Crystal record: Cs3Br2Cl (Cmcm)

This crystal was built from CsI (P63/mmc) by replacing I by Cl, then replacing 66.7% of the Cl by Br in an ordered pattern.

Method
r2SCAN: meta-GGA DFT (our DFT code), gave the structure
HSE06: hybrid DFT (our DFT code), at the r2SCAN geometry
PBEsol: plane-wave DFT (our DFT code), relaxed for itself
PET-OMAD-S: machine-learned potential, relaxed for itself

Computing times, on virtual CPUs of a shared AMD EPYC server
Method | k-points | One run
r2SCAN (our DFT code) | 4×4×3 | 1.7 min on 1 CPU
PBEsol (our DFT code) | 4×4×3 | 47 s on 1 CPU
mBEEF (VASP) | 4×4×3 | not given
r2SCAN+D4 (our DFT code) | 4×4×3 | 42 s on 1 CPU
DSH (our DFT code) | 2×2×2 | 97 s on 1 CPU
HSE06 (our DFT code) | 2×2×2 | 66 s on 1 CPU
PET-OMAD-S | n/a | under 1 s on 1 CPU
One run is the wall time to compute the 12-atom cell from scratch, at fixed geometry with those k-points, plus any analysis of its bands, orbitals and charges, which differs between methods. One run of DSH (our DFT code) leaves out the run for its permittivity.

The formation energy's elemental references include the Br2 molecule.

Structure
The crystal is orthorhombic, Cmcm (No. 63), with a = 14.930 Å, b = 8.586 Å, c = 8.752 Å. Its sites are Br 8g (0.1692, 0.164, 1/4); Cl 4c (0, 0.670, 1/4); Cs 8e (0.3416, 0, 0), 4a (0, 0, 0). Cs has 4 Br at 3.63 to 3.66 and 2 Cl at 3.54 to 3.58 Å.

Properties
Property | r2SCAN | HSE06 | PBEsol | PET-OMAD-S
Band gap (eV) | 4.92 | 5.48 | 4.34 | n/a
Formation energy (eV/atom) | −2.135 | n/a | −1.920 | −1.904
Volume per atom (Å³) | 46.74 | n/a | 44.51 | 44.33
Mean static permittivity | 5.4 | n/a | 6.1 | n/a
Bulk modulus (GPa) | n/a | n/a | 13 | 13
Harmonic-mean electron mass (m_e) | 0.406 | n/a | 0.380 | n/a

In r2SCAN the gap is direct in this ordered cell; the valence edge is mainly Br p. The hybrid DSH in our DFT code disagrees on the band gap, giving 7.70 eV.

Stability
At 0 K, r2SCAN finds no imaginary vibration at the zone centre. Its r2SCAN energy of mixing from CsCl and CsBr in the P63/mmc structure is +3 meV/atom.